Relaxed structures: MgNi2AsO6

In MgNi2AsO6, one Ni atom in 8 (site 2 of 2) was replaced by Co, Pd or Ag. All runs used one cell of 40 atoms, in which the atoms and the lattice relaxed.

Co substituting for Ni (site 2 of 2) in MgNi2AsO6 (R3), 1 in 8, spin-polarized, relaxed in r2SCAN:
{"group": "R3", "cell": {"a": 9.833, "c": 13.554}, "sites": [["As", "3a", 0, 0, 0.4824], ["As", "9b", 0.0021, 0.4998, 0.4846], ["Co", "3a", 0, 0, 0.8003], ["Mg", "3a", 0, 0, 0.9992], ["Mg", "9b", 0.1663, 0.8321, 0.3298], ["Ni", "3a", 0, 0, 0.2859], ["Ni", "9b", 0.0007, 0.4993, 0.2865], ["Ni", "9b", 0.1666, 0.8325, 0.1291], ["O", "9b", 0.0006, 0.3193, 0.2201], ["O", "9b", 0.0135, 0.8516, 0.8851], ["O", "9b", 0.0182, 0.1782, 0.7329], ["O", "9b", 0.0259, 0.689, 0.7283], ["O", "9b", 0.1478, 0.004, 0.3951], ["O", "9b", 0.1514, 0.6678, 0.8852], ["O", "9b", 0.158, 0.4743, 0.7295], ["O", "9b", 0.1679, 0.1527, 0.5505]]}

Co substituting for Ni (site 2 of 2) in MgNi2AsO6 (R3), 1 in 8, spin-polarized, relaxed in PBEsol:
{"group": "R3", "cell": {"a": 9.833, "c": 13.51}, "sites": [["As", "3a", 0, 0, 0.5157], ["As", "9b", 0.1659, 0.3348, 0.8485], ["Co", "3a", 0, 0, 0.1996], ["Mg", "3a", 0, 0, 0.0007], ["Mg", "9b", 0.0009, 0.5009, 0.0039], ["Ni", "3a", 0, 0, 0.7126], ["Ni", "9b", 0.0007, 0.5015, 0.2049], ["Ni", "9b", 0.1659, 0.3342, 0.0464], ["O", "9b", 0.005, 0.6459, 0.6058], ["O", "9b", 0.0058, 0.1486, 0.6053], ["O", "9b", 0.0127, 0.8441, 0.448], ["O", "9b", 0.0146, 0.3439, 0.4469], ["O", "9b", 0.0179, 0.1938, 0.9386], ["O", "9b", 0.1536, 0.6675, 0.448], ["O", "9b", 0.1602, 0.1487, 0.1146], ["O", "9b", 0.1753, 0.4901, 0.9337]]}

Pd substituting for Ni (site 2 of 2) in MgNi2AsO6 (R3), 1 in 8, spin-polarized, relaxed in r2SCAN:
{"group": "R3", "cell": {"a": 9.937, "c": 13.561}, "sites": [["As", "3a", 0, 0, 0.4882], ["As", "9b", 0.1682, 0.3401, 0.8207], ["Mg", "3a", 0, 0, 0.0061], ["Mg", "9b", 0.0034, 0.5043, 0.9982], ["Ni", "3a", 0, 0, 0.2916], ["Ni", "9b", 0.0017, 0.4988, 0.2886], ["Ni", "9b", 0.1665, 0.8306, 0.1309], ["O", "9b", 0.0003, 0.8196, 0.2216], ["O", "9b", 0.016, 0.8472, 0.8897], ["O", "9b", 0.0171, 0.1862, 0.7341], ["O", "9b", 0.0174, 0.3495, 0.8902], ["O", "9b", 0.0263, 0.6924, 0.732], ["O", "9b", 0.1461, 0.0038, 0.3988], ["O", "9b", 0.1607, 0.4758, 0.7318], ["O", "9b", 0.1655, 0.1514, 0.5555], ["Pd", "3a", 0, 0, 0.8016]]}

Pd substituting for Ni (site 2 of 2) in MgNi2AsO6 (R3), 1 in 8, spin-polarized, relaxed in PBEsol:
{"group": "R3", "cell": {"a": 9.93, "c": 13.524}, "sites": [["As", "3a", 0, 0, 0.5139], ["As", "9b", 0.007, 0.502, 0.5152], ["Mg", "3a", 0, 0, 0.998], ["Mg", "9b", 0.1662, 0.8295, 0.3385], ["Ni", "3a", 0, 0, 0.7105], ["Ni", "9b", 0.0021, 0.5024, 0.2058], ["Ni", "9b", 0.1658, 0.3346, 0.047], ["O", "9b", 0.003, 0.6437, 0.6047], ["O", "9b", 0.005, 0.1469, 0.6045], ["O", "9b", 0.0134, 0.8459, 0.4467], ["O", "9b", 0.0153, 0.3473, 0.4466], ["O", "9b", 0.0176, 0.1909, 0.9386], ["O", "9b", 0.1561, 0.6688, 0.4477], ["O", "9b", 0.1659, 0.4794, 0.9375], ["O", "9b", 0.1679, 0.1546, 0.1128], ["Pd", "3a", 0, 0, 0.2023]]}

Ag substituting for Ni (site 2 of 2) in MgNi2AsO6 (R3), 1 in 8, spin-polarized, relaxed in r2SCAN:
{"group": "R3", "cell": {"a": 9.964, "c": 13.551}, "sites": [["Ag", "3a", 0, 0, 0.7884], ["As", "3a", 0, 0, 0.4899], ["As", "9b", 0.171, 0.3424, 0.8165], ["Mg", "3a", 0, 0, 0.994], ["Mg", "9b", 0.0044, 0.5026, 0.9975], ["Ni", "3a", 0, 0, 0.2897], ["Ni", "9b", 0.0011, 0.5016, 0.7968], ["Ni", "9b", 0.1682, 0.8314, 0.6182], ["O", "9b", 0.0043, 0.8242, 0.2187], ["O", "9b", 0.005, 0.3174, 0.2158], ["O", "9b", 0.0209, 0.6801, 0.7319], ["O", "9b", 0.0257, 0.844, 0.8886], ["O", "9b", 0.0286, 0.2041, 0.7247], ["O", "9b", 0.1485, 0.0082, 0.3983], ["O", "9b", 0.1646, 0.1512, 0.5566], ["O", "9b", 0.1697, 0.4824, 0.7285]]}

Ag substituting for Ni (site 2 of 2) in MgNi2AsO6 (R3), 1 in 8, spin-polarized, relaxed in PBEsol:
{"group": "R3", "cell": {"a": 9.968, "c": 13.472}, "sites": [["Ag", "3a", 0, 0, 0.214], ["As", "3a", 0, 0, 0.5115], ["As", "9b", 0.0073, 0.5043, 0.5139], ["Mg", "3a", 0, 0, 0.0079], ["Mg", "9b", 0.1677, 0.831, 0.3364], ["Ni", "3a", 0, 0, 0.7097], ["Ni", "9b", 0.0061, 0.5041, 0.7114], ["Ni", "9b", 0.1662, 0.3338, 0.5376], ["O", "9b", 0.0076, 0.1477, 0.6036], ["O", "9b", 0.0081, 0.6506, 0.6031], ["O", "9b", 0.0135, 0.8446, 0.4455], ["O", "9b", 0.0148, 0.3457, 0.4486], ["O", "9b", 0.0175, 0.1841, 0.9376], ["O", "9b", 0.1592, 0.4603, 0.9455], ["O", "9b", 0.1613, 0.6728, 0.4468], ["O", "9b", 0.1731, 0.6867, 0.7763]]}
